Relaxed structures: InP

In InP, a fraction x of the P atoms was replaced by As. Every composition used one cell of 8 atoms with 4 of these sites, and the atoms and the lattice relaxed.

In4AsP3 (Pm-3m), relaxed in PBEsol (our DFT code):
{"group": "Pm-3m", "cell": {"a": 5.51}, "sites": [["As", "1b", 0.5, 0.5, 0.5], ["In", "1a", 0, 0, 0], ["In", "3c", 0, 0.5, 0.5], ["P", "3d", 0, 0, 0.5]]}

In4AsP3 (Pm-3m), relaxed in LDA (VASP):
{"group": "Pm-3m", "cell": {"a": 5.472}, "sites": [["As", "1b", 0.5, 0.5, 0.5], ["In", "1a", 0, 0, 0], ["In", "3c", 0, 0.5, 0.5], ["P", "3d", 0, 0, 0.5]]}

In4AsP3 (Pm-3m), relaxed in r2SCAN+D4 (our DFT code):
{"group": "Pm-3m", "cell": {"a": 5.525}, "sites": [["As", "1b", 0.5, 0.5, 0.5], ["In", "1a", 0, 0, 0], ["In", "3c", 0, 0.5, 0.5], ["P", "3d", 0, 0, 0.5]]}

In4AsP3 (Pm-3m), relaxed in HSE06 (our DFT code):
{"group": "Pm-3m", "cell": {"a": 5.534}, "sites": [["As", "1b", 0.5, 0.5, 0.5], ["In", "1a", 0, 0, 0], ["In", "3c", 0, 0.5, 0.5], ["P", "3d", 0, 0, 0.5]]}

In2AsP (P4/mmm), relaxed in LDA (VASP):
{"group": "P4/mmm", "cell": {"a": 3.903, "c": 5.518}, "sites": [["As", "1b", 0, 0, 0.5], ["In", "1a", 0, 0, 0], ["In", "1d", 0.5, 0.5, 0.5], ["P", "1c", 0.5, 0.5, 0]]}

In2AsP (P4/mmm), relaxed in r2SCAN+D4 (our DFT code):
{"group": "P4/mmm", "cell": {"a": 3.94, "c": 5.57}, "sites": [["As", "1b", 0, 0, 0.5], ["In", "1a", 0, 0, 0], ["In", "1d", 0.5, 0.5, 0.5], ["P", "1c", 0.5, 0.5, 0]]}

In2AsP (P4/mmm), relaxed in r2SCAN-L (VASP):
{"group": "P4/mmm", "cell": {"a": 3.968, "c": 5.611}, "sites": [["As", "1b", 0, 0, 0.5], ["In", "1a", 0, 0, 0], ["In", "1d", 0.5, 0.5, 0.5], ["P", "1c", 0.5, 0.5, 0]]}

In2AsP (P4/mmm), relaxed in HSE06 (our DFT code):
{"group": "P4/mmm", "cell": {"a": 3.948, "c": 5.585}, "sites": [["As", "1b", 0, 0, 0.5], ["In", "1a", 0, 0, 0], ["In", "1d", 0.5, 0.5, 0.5], ["P", "1c", 0.5, 0.5, 0]]}

In4As3P (Pm-3m), relaxed in PBEsol (our DFT code):
{"group": "Pm-3m", "cell": {"a": 5.606}, "sites": [["As", "3c", 0, 0.5, 0.5], ["In", "1b", 0.5, 0.5, 0.5], ["In", "3d", 0, 0, 0.5], ["P", "1a", 0, 0, 0]]}

In4As3P (Pm-3m), relaxed in LDA (VASP):
{"group": "Pm-3m", "cell": {"a": 5.565}, "sites": [["As", "3c", 0, 0.5, 0.5], ["In", "1b", 0.5, 0.5, 0.5], ["In", "3d", 0, 0, 0.5], ["P", "1a", 0, 0, 0]]}

In4As3P (Pm-3m), relaxed in r2SCAN+D4 (our DFT code):
{"group": "Pm-3m", "cell": {"a": 5.617}, "sites": [["As", "3c", 0, 0.5, 0.5], ["In", "1b", 0.5, 0.5, 0.5], ["In", "3d", 0, 0, 0.5], ["P", "1a", 0, 0, 0]]}

In4As3P (Pm-3m), relaxed in HSE06 (our DFT code):
{"group": "Pm-3m", "cell": {"a": 5.632}, "sites": [["As", "3c", 0, 0.5, 0.5], ["In", "1b", 0.5, 0.5, 0.5], ["In", "3d", 0, 0, 0.5], ["P", "1a", 0, 0, 0]]}

InAs (Fm-3m), relaxed in LDA (VASP):
{"group": "Fm-3m", "cell": {"a": 5.611}, "sites": [["As", "4b", 0, 0, 0.5], ["In", "4a", 0, 0, 0]]}

InAs (Fm-3m), relaxed in r2SCAN+D4 (our DFT code):
{"group": "Fm-3m", "cell": {"a": 5.662}, "sites": [["As", "4b", 0, 0, 0.5], ["In", "4a", 0, 0, 0]]}

InAs (Fm-3m), relaxed in HSE06 (our DFT code):
{"group": "Fm-3m", "cell": {"a": 5.679}, "sites": [["As", "4b", 0, 0, 0.5], ["In", "4a", 0, 0, 0]]}
